Relaxed structures: InB4N5

In InB4N5, every N atom was replaced by P or Sb. Each began in the structure of InB4N5, and the atoms and the lattice relaxed within its symmetry.

InB4N5 (Imm2), relaxed in OFR2 (VASP):
{"group": "Imm2", "cell": {"a": 2.715, "b": 14.066, "c": 3.892}, "sites": [["B", "4d", 0, 0.2073, 0.017], ["B", "4d", 0, 0.388, 0.995], ["In", "2a", 0, 0, 0.0112], ["N", "2b", 0, 0.5, 0.1137], ["N", "4d", 0, 0.1259, 0.2795], ["N", "4d", 0, 0.3004, 0.2711]]}

InB4N5 (Imm2), relaxed in HSE06 (our DFT code):
{"group": "Imm2", "cell": {"a": 2.694, "b": 13.963, "c": 3.858}, "sites": [["B", "4d", 0, 0.2074, 0.9827], ["B", "4d", 0, 0.3877, 0.0056], ["In", "2a", 0, 0, 0.9879], ["N", "2b", 0, 0.5, 0.8863], ["N", "4d", 0, 0.126, 0.7206], ["N", "4d", 0, 0.3003, 0.729]]}

InB4P5 (Imm2), relaxed in PBEsol (our DFT code):
{"group": "Imm2", "cell": {"a": 3.273, "b": 17.291, "c": 4.789}, "sites": [["B", "4d", 0, 0.2085, 0.0075], ["B", "4d", 0, 0.3885, 0.0018], ["In", "2a", 0, 0, 0.0168], ["P", "2b", 0, 0.5, 0.1359], ["P", "4d", 0, 0.1227, 0.2725], ["P", "4d", 0, 0.2992, 0.2668]]}

InB4P5 (Imm2), relaxed in OFR2 (VASP):
{"group": "Imm2", "cell": {"a": 3.337, "b": 17.184, "c": 4.827}, "sites": [["B", "4d", 0, 0.208, 0.0071], ["B", "4d", 0, 0.3898, 0.9999], ["In", "2a", 0, 0, 0.0091], ["P", "2b", 0, 0.5, 0.1479], ["P", "4d", 0, 0.1213, 0.273], ["P", "4d", 0, 0.2997, 0.2665]]}

InB4P5 (Imm2), relaxed in HSE06 (our DFT code):
{"group": "Imm2", "cell": {"a": 3.333, "b": 17.102, "c": 4.819}, "sites": [["B", "4d", 0, 0.2081, 0.0068], ["B", "4d", 0, 0.3899, 0.9994], ["In", "2a", 0, 0, 0.0086], ["P", "2b", 0, 0.5, 0.1484], ["P", "4d", 0, 0.1215, 0.2739], ["P", "4d", 0, 0.2997, 0.2663]]}

InB4P5 (Imm2), relaxed in LDA (CP2K):
{"group": "Imm2", "cell": {"a": 3.256, "b": 17.177, "c": 4.762}, "sites": [["B", "4d", 0, 0.2083, 0.0078], ["B", "4d", 0, 0.3885, 0.0015], ["In", "2a", 0, 0, 0.016], ["P", "2b", 0, 0.5, 0.1365], ["P", "4d", 0, 0.1226, 0.2725], ["P", "4d", 0, 0.2992, 0.2669]]}

InB4Sb5 (Imm2), relaxed in PBEsol (our DFT code):
{"group": "Imm2", "cell": {"a": 3.749, "b": 19.738, "c": 5.485}, "sites": [["B", "4d", 0, 0.2082, 0.994], ["B", "4d", 0, 0.3897, 0.9974], ["In", "2a", 0, 0, 0.9845], ["Sb", "2b", 0, 0.5, 0.85], ["Sb", "4d", 0, 0.1196, 0.732], ["Sb", "4d", 0, 0.2994, 0.7344]]}

InB4Sb5 (Imm2), relaxed in OFR2 (VASP):
{"group": "Imm2", "cell": {"a": 3.827, "b": 19.614, "c": 5.516}, "sites": [["B", "4d", 0, 0.2078, 0.0049], ["B", "4d", 0, 0.3908, 0.0005], ["In", "2a", 0, 0, 0.0078], ["Sb", "2b", 0, 0.5, 0.1629], ["Sb", "4d", 0, 0.1181, 0.2684], ["Sb", "4d", 0, 0.2998, 0.2658]]}

InB4Sb5 (Imm2), relaxed in HSE06 (our DFT code):
{"group": "Imm2", "cell": {"a": 3.826, "b": 19.524, "c": 5.499}, "sites": [["B", "4d", 0, 0.2077, 0.9948], ["B", "4d", 0, 0.3908, 0.0001], ["In", "2a", 0, 0, 0.9939], ["Sb", "2b", 0, 0.5, 0.837], ["Sb", "4d", 0, 0.1183, 0.7303], ["Sb", "4d", 0, 0.2998, 0.7342]]}

InB4Sb5 (Imm2), relaxed in LDA (CP2K):
{"group": "Imm2", "cell": {"a": 3.756, "b": 19.475, "c": 5.457}, "sites": [["B", "4d", 0, 0.2078, 0.9947], ["B", "4d", 0, 0.3904, 0.9989], ["In", "2a", 0, 0, 0.9884], ["Sb", "2b", 0, 0.5, 0.8424], ["Sb", "4d", 0, 0.1189, 0.7315], ["Sb", "4d", 0, 0.2997, 0.7346]]}
